Relaxed structures: In2Ga2AlSb5

In In2Ga2AlSb5, a fraction x of the Sb atoms was replaced by As. Every composition used one cell of 10 atoms with 5 of these sites, and the atoms and the lattice relaxed.

In2Ga2AlAs5 (Cm), relaxed in PBE (VASP):
{"group": "Cm", "cell": {"a": 13.878, "b": 4.183, "c": 10.244, "beta": 119.49}, "sites": [["Al", "2a", 0.3998, 0, 0.5948], ["As", "2a", 0.0997, 0.5, 0.6678], ["As", "2a", 0.2089, 0, 0.0559], ["As", "2a", 0.3098, 0.5, 0.4506], ["As", "2a", 0.3861, 0, 0.8273], ["As", "2a", 0.4943, 0.5, 0.2474], ["Ga", "2a", 0.1988, 0, 0.8054], ["Ga", "2a", 0.3015, 0.5, 0.201], ["In", "2a", 0.1037, 0.5, 0.4096], ["In", "2a", 0.4973, 0.5, 0.9903]]}
